Tetragonal LaFe2C2 from first principles

The starting structure is a calculated one from the Alexandria database (agm003394529).

PBEsol: plane-wave DFT (our DFT code), gave the structure
HSE06: hybrid DFT (our DFT code), relaxed for itself
PET-OMat-S: machine-learned potential, relaxed for itself
r2SCAN: meta-GGA DFT (our DFT code), relaxed for itself

Computing times, on virtual CPUs of a shared AMD EPYC server
Method | k-points | One run
PBEsol (our DFT code) | 11×11×11 | 19 s on 1 CPU
r2SCAN (our DFT code) | 11×11×11 | 28 s on 1 CPU
HISS (our DFT code) | 9×9×9 | 2.3 min on 8 CPUs
HSE06 (our DFT code) | 9×9×9 | 77 s on 8 CPUs
RPA@r2SCAN (VASP) | n/a | not given
PET-OMat-S | n/a | under 1 s on 1 CPU
PBEsol+DMFT (w2dynamics) | 16×16×16 | not given
One run is the wall time to compute the 5-atom cell from scratch, at fixed geometry with those k-points, plus any analysis of its bands, orbitals and charges, which differs between methods. The RPA's time for a cell covers about twenty starts of its program, on the primitive cell and several k-meshes, which count as one run. DMFT's k-points and times are for primitive cells, which can have fewer atoms, and one run covers its bands and all the iterations of its loop.

The properties listed below are for a state with no moment on Fe. The formation energy's elemental references include diamond-cubic C. HSE06 tends to make a metal's bands too wide and its moments too large, so a GGA is often nearer to measurement. The density of states is a broadened average over interpolated bands, and can be 20% or more from the value at the Fermi level itself.

data_LaFe2C2
_symmetry_space_group_name_H-M 'I4/mmm'
_symmetry_Int_Tables_number 139
_cell_length_a 3.42
_cell_length_b 3.42
_cell_length_c 10.27
_cell_angle_alpha 90
_cell_angle_beta 90
_cell_angle_gamma 90
loop_
_atom_site_label
_atom_site_fract_x
_atom_site_fract_y
_atom_site_fract_z
C1 0 0 0.3338
Fe1 0 0.5 0.25
La1 0 0 0

Property | PBEsol | HSE06 | PET-OMat-S | r2SCAN
Formation energy (eV/atom) | −0.330 | 0.318 | −0.267 | −0.116
Volume per atom (Å³) | 12.01 | 12.17 | 12.38 | 12.32
Bulk modulus (GPa) | 170 | n/a | 143 | 164
Density of states at E_F (states/eV per atom) | 0.68 | 0.33 | n/a | 0.65
Shear modulus (GPa) | 91 | n/a | 67 | 84
Debye temperature from elasticity (K) | 501 | n/a | 433 | 484
Highest phonon at Γ (cm⁻¹) | 610 | n/a | 585 | 598

It has no band gap in PBEsol, and the states at the Fermi level are mainly Fe d. It has none in HISS or HSE06 either. Dynamical mean-field theory (PBEsol+DMFT in w2dynamics; U = 6.6 eV and J = 0.82 eV on Fe d; no 4f states) describes the paramagnet at 600 K. Such results depend on U and J. The paramagnet is a Fermi liquid. It has a mass enhancement of 1.2 and no large unscreened d moment.

At 0 K, PBEsol finds no imaginary vibration at the zone centre. The RPA's numerical error is about 5 meV per atom in a crystal with a clear gap and 15 in one without, or at times three times that, so it doesn't resolve smaller differences. Its formation energies count from magnetic elements whose own energies can be 0.1 to 0.2 eV per atom off. In RPA@r2SCAN (VASP), at the PBEsol geometry and so with some strain energy, this crystal's formation energy from the elements is −0.128 eV/atom.